Relaxed structures: Sn3Ge2Si3

Hydrostatic pressure was applied to Sn3Ge2Si3. The atoms and the lattice relaxed at each pressure.

Sn3Ge2Si3 (P3m1), relaxed in LDA (VASP):
{"group": "P3m1", "cell": {"a": 4.118, "c": 13.856}, "sites": [["Ge", "1a", 0, 0, 0.2862], ["Ge", "1c", "2/3", "1/3", 0.7184], ["Si", "1a", 0, 0, 0.4605], ["Si", "1a", 0, 0, 0.7691], ["Si", "1c", "2/3", "1/3", 0.2346], ["Sn", "1a", 0, 0, 0.9553], ["Sn", "1c", "2/3", "1/3", 0.0487], ["Sn", "1c", "2/3", "1/3", 0.5272]]}

Sn3Ge2Si3 (P3m1), relaxed in OFR2 (VASP):
{"group": "P3m1", "cell": {"a": 4.126, "c": 13.873}, "sites": [["Ge", "1a", 0, 0, 0.2862], ["Ge", "1c", "2/3", "1/3", 0.7183], ["Si", "1a", 0, 0, 0.4606], ["Si", "1a", 0, 0, 0.7694], ["Si", "1c", "2/3", "1/3", 0.2344], ["Sn", "1a", 0, 0, 0.9554], ["Sn", "1c", "2/3", "1/3", 0.0488], ["Sn", "1c", "2/3", "1/3", 0.527]]}

Sn3Ge2Si3 (P3m1), relaxed in HSE06 (our DFT code):
{"group": "P3m1", "cell": {"a": 4.156, "c": 13.885}, "sites": [["Ge", "1a", 0, 0, 0.2859], ["Ge", "1c", "2/3", "1/3", 0.7187], ["Si", "1a", 0, 0, 0.4609], ["Si", "1a", 0, 0, 0.77], ["Si", "1c", "2/3", "1/3", 0.2339], ["Sn", "1a", 0, 0, 0.9566], ["Sn", "1c", "2/3", "1/3", 0.0475], ["Sn", "1c", "2/3", "1/3", 0.5266]]}

Sn3Ge2Si3 (P3m1), relaxed in HISS (our DFT code):
{"group": "P3m1", "cell": {"a": 4.133, "c": 13.804}, "sites": [["Ge", "1a", 0, 0, 0.2859], ["Ge", "1c", "2/3", "1/3", 0.7186], ["Si", "1a", 0, 0, 0.461], ["Si", "1a", 0, 0, 0.7706], ["Si", "1c", "2/3", "1/3", 0.2332], ["Sn", "1a", 0, 0, 0.9572], ["Sn", "1c", "2/3", "1/3", 0.0468], ["Sn", "1c", "2/3", "1/3", 0.5267]]}

Sn3Ge2Si3 (P3m1), at 0.5 GPa, relaxed in r2SCAN (our DFT code):
{"group": "P3m1", "cell": {"a": 4.135, "c": 13.915}, "sites": [["Ge", "1a", 0, 0, 0.2865], ["Ge", "1c", "2/3", "1/3", 0.7182], ["Si", "1a", 0, 0, 0.4605], ["Si", "1a", 0, 0, 0.7693], ["Si", "1c", "2/3", "1/3", 0.2345], ["Sn", "1a", 0, 0, 0.9552], ["Sn", "1c", "2/3", "1/3", 0.0488], ["Sn", "1c", "2/3", "1/3", 0.5268]]}

Sn3Ge2Si3 (P3m1), at 0.5 GPa, relaxed in PBEsol (our DFT code):
{"group": "P3m1", "cell": {"a": 4.119, "c": 13.875}, "sites": [["Ge", "1a", 0, 0, 0.2863], ["Ge", "1c", "2/3", "1/3", 0.7183], ["Si", "1a", 0, 0, 0.4605], ["Si", "1a", 0, 0, 0.7688], ["Si", "1c", "2/3", "1/3", 0.235], ["Sn", "1a", 0, 0, 0.9547], ["Sn", "1c", "2/3", "1/3", 0.0493], ["Sn", "1c", "2/3", "1/3", 0.527]]}

Sn3Ge2Si3 (P3m1), at 0.5 GPa, relaxed in LDA (VASP):
{"group": "P3m1", "cell": {"a": 4.107, "c": 13.825}, "sites": [["Ge", "1a", 0, 0, 0.2861], ["Ge", "1c", "2/3", "1/3", 0.7184], ["Si", "1a", 0, 0, 0.4605], ["Si", "1a", 0, 0, 0.769], ["Si", "1c", "2/3", "1/3", 0.2347], ["Sn", "1a", 0, 0, 0.9551], ["Sn", "1c", "2/3", "1/3", 0.0488], ["Sn", "1c", "2/3", "1/3", 0.5273]]}

Sn3Ge2Si3 (P3m1), at 0.5 GPa, relaxed in OFR2 (VASP):
{"group": "P3m1", "cell": {"a": 4.115, "c": 13.842}, "sites": [["Ge", "1a", 0, 0, 0.2861], ["Ge", "1c", "2/3", "1/3", 0.7183], ["Si", "1a", 0, 0, 0.4606], ["Si", "1a", 0, 0, 0.7693], ["Si", "1c", "2/3", "1/3", 0.2345], ["Sn", "1a", 0, 0, 0.9552], ["Sn", "1c", "2/3", "1/3", 0.0489], ["Sn", "1c", "2/3", "1/3", 0.5271]]}

Sn3Ge2Si3 (P3m1), at 0.5 GPa, relaxed in HSE06 (our DFT code):
{"group": "P3m1", "cell": {"a": 4.144, "c": 13.856}, "sites": [["Ge", "1a", 0, 0, 0.2859], ["Ge", "1c", "2/3", "1/3", 0.7187], ["Si", "1a", 0, 0, 0.4609], ["Si", "1a", 0, 0, 0.7698], ["Si", "1c", "2/3", "1/3", 0.2341], ["Sn", "1a", 0, 0, 0.9563], ["Sn", "1c", "2/3", "1/3", 0.0477], ["Sn", "1c", "2/3", "1/3", 0.5267]]}

Sn3Ge2Si3 (P3m1), at 0.5 GPa, relaxed in HISS (our DFT code):
{"group": "P3m1", "cell": {"a": 4.122, "c": 13.778}, "sites": [["Ge", "1a", 0, 0, 0.2859], ["Ge", "1c", "2/3", "1/3", 0.7185], ["Si", "1a", 0, 0, 0.4609], ["Si", "1a", 0, 0, 0.7705], ["Si", "1c", "2/3", "1/3", 0.2333], ["Sn", "1a", 0, 0, 0.9571], ["Sn", "1c", "2/3", "1/3", 0.047], ["Sn", "1c", "2/3", "1/3", 0.5268]]}

Sn3Ge2Si3 (P3m1), at 1 GPa, relaxed in LDA (VASP):
{"group": "P3m1", "cell": {"a": 4.096, "c": 13.794}, "sites": [["Ge", "1a", 0, 0, 0.2861], ["Ge", "1c", "2/3", "1/3", 0.7185], ["Si", "1a", 0, 0, 0.4605], ["Si", "1a", 0, 0, 0.7689], ["Si", "1c", "2/3", "1/3", 0.2348], ["Sn", "1a", 0, 0, 0.955], ["Sn", "1c", "2/3", "1/3", 0.0489], ["Sn", "1c", "2/3", "1/3", 0.5274]]}

Sn3Ge2Si3 (P3m1), at 1 GPa, relaxed in OFR2 (VASP):
{"group": "P3m1", "cell": {"a": 4.104, "c": 13.813}, "sites": [["Ge", "1a", 0, 0, 0.2861], ["Ge", "1c", "2/3", "1/3", 0.7184], ["Si", "1a", 0, 0, 0.4606], ["Si", "1a", 0, 0, 0.7692], ["Si", "1c", "2/3", "1/3", 0.2346], ["Sn", "1a", 0, 0, 0.955], ["Sn", "1c", "2/3", "1/3", 0.049], ["Sn", "1c", "2/3", "1/3", 0.5272]]}

Sn3Ge2Si3 (P3m1), at 1 GPa, relaxed in HSE06 (our DFT code):
{"group": "P3m1", "cell": {"a": 4.132, "c": 13.829}, "sites": [["Ge", "1a", 0, 0, 0.2859], ["Ge", "1c", "2/3", "1/3", 0.7186], ["Si", "1a", 0, 0, 0.4608], ["Si", "1a", 0, 0, 0.7697], ["Si", "1c", "2/3", "1/3", 0.2341], ["Sn", "1a", 0, 0, 0.9561], ["Sn", "1c", "2/3", "1/3", 0.0479], ["Sn", "1c", "2/3", "1/3", 0.5267]]}

Sn3Ge2Si3 (P3m1), at 1 GPa, relaxed in HISS (our DFT code):
{"group": "P3m1", "cell": {"a": 4.111, "c": 13.751}, "sites": [["Ge", "1a", 0, 0, 0.2859], ["Ge", "1c", "2/3", "1/3", 0.7185], ["Si", "1a", 0, 0, 0.4609], ["Si", "1a", 0, 0, 0.7704], ["Si", "1c", "2/3", "1/3", 0.2334], ["Sn", "1a", 0, 0, 0.9569], ["Sn", "1c", "2/3", "1/3", 0.0471], ["Sn", "1c", "2/3", "1/3", 0.5269]]}

Sn3Ge2Si3 (P3m1), at 1.5 GPa, relaxed in r2SCAN (our DFT code):
{"group": "P3m1", "cell": {"a": 4.113, "c": 13.85}, "sites": [["Ge", "1a", 0, 0, 0.2864], ["Ge", "1c", "2/3", "1/3", 0.7183], ["Si", "1a", 0, 0, 0.4605], ["Si", "1a", 0, 0, 0.7691], ["Si", "1c", "2/3", "1/3", 0.2347], ["Sn", "1a", 0, 0, 0.9549], ["Sn", "1c", "2/3", "1/3", 0.0491], ["Sn", "1c", "2/3", "1/3", 0.5271]]}

Sn3Ge2Si3 (P3m1), at 1.5 GPa, relaxed in PBEsol (our DFT code):
{"group": "P3m1", "cell": {"a": 4.097, "c": 13.81}, "sites": [["Ge", "1a", 0, 0, 0.2862], ["Ge", "1c", "2/3", "1/3", 0.7184], ["Si", "1a", 0, 0, 0.4605], ["Si", "1a", 0, 0, 0.7686], ["Si", "1c", "2/3", "1/3", 0.2352], ["Sn", "1a", 0, 0, 0.9544], ["Sn", "1c", "2/3", "1/3", 0.0496], ["Sn", "1c", "2/3", "1/3", 0.5272]]}

Sn3Ge2Si3 (P3m1), at 1.5 GPa, relaxed in LDA (VASP):
{"group": "P3m1", "cell": {"a": 4.085, "c": 13.765}, "sites": [["Ge", "1a", 0, 0, 0.2861], ["Ge", "1c", "2/3", "1/3", 0.7185], ["Si", "1a", 0, 0, 0.4604], ["Si", "1a", 0, 0, 0.7688], ["Si", "1c", "2/3", "1/3", 0.2349], ["Sn", "1a", 0, 0, 0.9548], ["Sn", "1c", "2/3", "1/3", 0.0491], ["Sn", "1c", "2/3", "1/3", 0.5275]]}

Sn3Ge2Si3 (P3m1), at 1.5 GPa, relaxed in OFR2 (VASP):
{"group": "P3m1", "cell": {"a": 4.093, "c": 13.784}, "sites": [["Ge", "1a", 0, 0, 0.2861], ["Ge", "1c", "2/3", "1/3", 0.7184], ["Si", "1a", 0, 0, 0.4605], ["Si", "1a", 0, 0, 0.769], ["Si", "1c", "2/3", "1/3", 0.2347], ["Sn", "1a", 0, 0, 0.9548], ["Sn", "1c", "2/3", "1/3", 0.0491], ["Sn", "1c", "2/3", "1/3", 0.5274]]}

Sn3Ge2Si3 (P3m1), at 1.5 GPa, relaxed in HSE06 (our DFT code):
{"group": "P3m1", "cell": {"a": 4.121, "c": 13.802}, "sites": [["Ge", "1a", 0, 0, 0.2859], ["Ge", "1c", "2/3", "1/3", 0.7186], ["Si", "1a", 0, 0, 0.4608], ["Si", "1a", 0, 0, 0.7696], ["Si", "1c", "2/3", "1/3", 0.2342], ["Sn", "1a", 0, 0, 0.9559], ["Sn", "1c", "2/3", "1/3", 0.0481], ["Sn", "1c", "2/3", "1/3", 0.5268]]}

Sn3Ge2Si3 (P3m1), at 1.5 GPa, relaxed in HISS (our DFT code):
{"group": "P3m1", "cell": {"a": 4.101, "c": 13.726}, "sites": [["Ge", "1a", 0, 0, 0.2859], ["Ge", "1c", "2/3", "1/3", 0.7185], ["Si", "1a", 0, 0, 0.4609], ["Si", "1a", 0, 0, 0.7703], ["Si", "1c", "2/3", "1/3", 0.2335], ["Sn", "1a", 0, 0, 0.9567], ["Sn", "1c", "2/3", "1/3", 0.0473], ["Sn", "1c", "2/3", "1/3", 0.5269]]}

Sn3Ge2Si3 (P3m1), at 2 GPa, relaxed in LDA (VASP):
{"group": "P3m1", "cell": {"a": 4.075, "c": 13.737}, "sites": [["Ge", "1a", 0, 0, 0.286], ["Ge", "1c", "2/3", "1/3", 0.7185], ["Si", "1a", 0, 0, 0.4604], ["Si", "1a", 0, 0, 0.7686], ["Si", "1c", "2/3", "1/3", 0.235], ["Sn", "1a", 0, 0, 0.9546], ["Sn", "1c", "2/3", "1/3", 0.0492], ["Sn", "1c", "2/3", "1/3", 0.5276]]}

Sn3Ge2Si3 (P3m1), at 2 GPa, relaxed in OFR2 (VASP):
{"group": "P3m1", "cell": {"a": 4.083, "c": 13.757}, "sites": [["Ge", "1a", 0, 0, 0.2861], ["Ge", "1c", "2/3", "1/3", 0.7184], ["Si", "1a", 0, 0, 0.4605], ["Si", "1a", 0, 0, 0.7689], ["Si", "1c", "2/3", "1/3", 0.2347], ["Sn", "1a", 0, 0, 0.9546], ["Sn", "1c", "2/3", "1/3", 0.0492], ["Sn", "1c", "2/3", "1/3", 0.5275]]}

Sn3Ge2Si3 (P3m1), at 2 GPa, relaxed in HSE06 (our DFT code):
{"group": "P3m1", "cell": {"a": 4.11, "c": 13.776}, "sites": [["Ge", "1a", 0, 0, 0.2859], ["Ge", "1c", "2/3", "1/3", 0.7186], ["Si", "1a", 0, 0, 0.4608], ["Si", "1a", 0, 0, 0.7694], ["Si", "1c", "2/3", "1/3", 0.2343], ["Sn", "1a", 0, 0, 0.9557], ["Sn", "1c", "2/3", "1/3", 0.0483], ["Sn", "1c", "2/3", "1/3", 0.5269]]}

Sn3Ge2Si3 (P3m1), at 2 GPa, relaxed in HISS (our DFT code):
{"group": "P3m1", "cell": {"a": 4.091, "c": 13.701}, "sites": [["Ge", "1a", 0, 0, 0.2859], ["Ge", "1c", "2/3", "1/3", 0.7185], ["Si", "1a", 0, 0, 0.4608], ["Si", "1a", 0, 0, 0.7702], ["Si", "1c", "2/3", "1/3", 0.2336], ["Sn", "1a", 0, 0, 0.9566], ["Sn", "1c", "2/3", "1/3", 0.0474], ["Sn", "1c", "2/3", "1/3", 0.527]]}
